Crystal record: CaRu2BSi2 (P4/mmm)

CaRu2BSi2 was derived from CaRu2BGe2 (P4/mmm) by replacing Ge by Si.

How was it computed?
We optimised the atoms and lattice with plane-wave r2SCAN in our DFT code, keeping the symmetry. We then ran RPA@r2SCAN (VASP) on the result. For comparison we relaxed it with PBEsol (our DFT code) and the machine-learned potential PET-OMAD-S.

Computing times, on virtual CPUs of a shared AMD EPYC server
Method | k-points | One run
r2SCAN (our DFT code) | 9×9×7 | 34 s on 1 CPU
r2SCAN (VASP) | 9×9×7 | not given
PBEsol (our DFT code) | 9×9×7 | 17 s on 1 CPU
MVS (VASP) | 9×9×7 | not given
HSE06 (our DFT code) | 7×7×6 | 45 s on 2 CPUs
HSEsol (our DFT code) | 7×7×6 | 46 s on 2 CPUs
RPA@r2SCAN (VASP) | n/a | not given
PET-OMAD-S | n/a | under 1 s on 1 CPU
One run is the wall time to compute the 6-atom cell from scratch, at fixed geometry with those k-points, plus any analysis of its bands, orbitals and charges, which differs between methods. The RPA's time for a cell covers about twenty starts of its program, on the primitive cell and several k-meshes, which count as one run.

The RPA's numerical error is about 5 meV per atom in a crystal with a clear gap and 15 in one without, or at times three times that, so it doesn't resolve smaller differences. The density of states is a broadened average over interpolated bands, and can be 20% or more from the value at the Fermi level itself.

Where are the atoms?
The crystal is tetragonal (P4/mmm). Its primitive cell in POSCAR format:
CaRu2BSi2
1.0
4.1119 0 0
0 4.1119 0
0 0 5.3054
B Ca Si Ru
1 1 2 2
Direct
0 0 0.5
0 0 0
0.5 0.5 0.2274
0.5 0.5 0.7726
0 0.5 0.5
0.5 0 0.5

What does the calculation predict?
Property | r2SCAN | PBEsol | RPA@r2SCAN | PET-OMAD-S
Formation energy (eV/atom) | −0.588 | −0.573 | −0.482 | −0.593
Volume per atom (Å³) | 14.95 | 14.73 | n/a | 14.75
Bulk modulus (GPa) | n/a | 164 | n/a | 151
Density of states at E_F (states/eV per atom) | 0.30 | 0.33 | n/a | n/a
Shear modulus (GPa) | n/a | 105 | n/a | 101
Debye temperature from elasticity (K) | n/a | 572 | n/a | 561
Highest phonon at Γ (cm⁻¹) | n/a | 608 | n/a | 627

It has no band gap in r2SCAN. It has none in HSE06 or HSEsol either.

What is known of its stability?
At 0 K, PBEsol finds it unstable, with imaginary vibration at the zone centre (down to 44i cm⁻¹).